Relaxed structures: InGa4P3As2

Biaxial strain was applied to InGa4P3As2 in the (10-10) plane. Positive strain is tensile. Indices refer to the conventional cell of the ordered crystal (R3m). The atoms and the rest of the lattice relaxed, so that the only stress is the imposed one.

InGa4P3As2 (R3m), relaxed in PBEsol (VASP):
{"group": "R3m", "cell": {"a": 3.969, "c": 48.693}, "sites": [["As", "3a", 0, 0, 0.1466], ["As", "3a", 0, 0, 0.952], ["Ga", "3a", 0, 0, 0.0023], ["Ga", "3a", 0, 0, 0.3992], ["Ga", "3a", 0, 0, 0.6016], ["Ga", "3a", 0, 0, 0.796], ["In", "3a", 0, 0, 0.2004], ["P", "3a", 0, 0, 0.3507], ["P", "3a", 0, 0, 0.5535], ["P", "3a", 0, 0, 0.7477]]}

InGa4P3As2 (R3m), -2% biaxial strain in the (10-10) plane, relaxed in PBEsol (VASP):
{"group": "Cm", "cell": {"a": 6.965, "b": 3.889, "c": 16.099, "beta": 98.88}, "sites": [["As", "2a", 0.1451, 0, 0.4391], ["As", "2a", 0.4506, 0.5, 0.8557], ["Ga", "2a", 0.0033, 0, 0.0076], ["Ga", "2a", 0.1032, 0.5, 0.8055], ["Ga", "2a", 0.2975, 0.5, 0.3886], ["Ga", "2a", 0.3999, 0, 0.1981], ["In", "2a", 0.2029, 0, 0.6015], ["P", "2a", 0.0522, 0.5, 0.66], ["P", "2a", 0.246, 0.5, 0.2423], ["P", "2a", 0.3493, 0, 0.0516]]}

InGa4P3As2 (R3m), -1% biaxial strain in the (10-10) plane, relaxed in PBEsol (VASP):
{"group": "Cm", "cell": {"a": 6.918, "b": 3.929, "c": 16.245, "beta": 98.45}, "sites": [["As", "2a", 0.1459, 0, 0.4394], ["As", "2a", 0.4512, 0.5, 0.8559], ["Ga", "2a", 0.0028, 0, 0.0073], ["Ga", "2a", 0.1023, 0.5, 0.8052], ["Ga", "2a", 0.2968, 0.5, 0.3883], ["Ga", "2a", 0.3997, 0, 0.1978], ["In", "2a", 0.2015, 0, 0.6013], ["P", "2a", 0.0527, 0.5, 0.6603], ["P", "2a", 0.247, 0.5, 0.2427], ["P", "2a", 0.3501, 0, 0.0519]]}

InGa4P3As2 (R3m), +1% biaxial strain in the (10-10) plane, relaxed in PBEsol (VASP):
{"group": "Cm", "cell": {"a": 6.832, "b": 4.008, "c": 16.54, "beta": 97.63}, "sites": [["As", "2a", 0.1472, 0, 0.4399], ["As", "2a", 0.4528, 0.5, 0.8562], ["Ga", "2a", 0.0019, 0, 0.0066], ["Ga", "2a", 0.101, 0.5, 0.8045], ["Ga", "2a", 0.2954, 0.5, 0.3879], ["Ga", "2a", 0.3988, 0, 0.1973], ["In", "2a", 0.1992, 0, 0.6011], ["P", "2a", 0.0541, 0.5, 0.6607], ["P", "2a", 0.2483, 0.5, 0.2433], ["P", "2a", 0.3514, 0, 0.0524]]}

InGa4P3As2 (R3m), +2% biaxial strain in the (10-10) plane, relaxed in PBEsol (VASP):
{"group": "Cm", "cell": {"a": 6.792, "b": 4.048, "c": 16.688, "beta": 97.24}, "sites": [["As", "2a", 0.1477, 0, 0.4401], ["As", "2a", 0.4535, 0.5, 0.8563], ["Ga", "2a", 0.0015, 0, 0.0064], ["Ga", "2a", 0.1005, 0.5, 0.8043], ["Ga", "2a", 0.2947, 0.5, 0.3877], ["Ga", "2a", 0.3983, 0, 0.1971], ["In", "2a", 0.1982, 0, 0.6011], ["P", "2a", 0.0548, 0.5, 0.6609], ["P", "2a", 0.2488, 0.5, 0.2435], ["P", "2a", 0.3519, 0, 0.0526]]}

InGa4P3As2 (R3m), +2% biaxial strain in the (10-10) plane, other dimensions held, relaxed in PBEsol (VASP):
{"group": "Cm", "cell": {"a": 6.874, "b": 4.048, "c": 16.713, "beta": 97.88}, "sites": [["As", "2a", 0.0473, 0, 0.144], ["As", "2a", 0.352, 0.5, 0.56], ["Ga", "2a", 0.1012, 0.5, 0.8027], ["Ga", "2a", 0.2044, 0, 0.612], ["Ga", "2a", 0.3996, 0, 0.1957], ["Ga", "2a", 0.4984, 0.5, 0.9935], ["In", "2a", 0.3015, 0.5, 0.3986], ["P", "2a", 0.1484, 0.5, 0.9475], ["P", "2a", 0.2512, 0, 0.7566], ["P", "2a", 0.4459, 0, 0.3394]]}
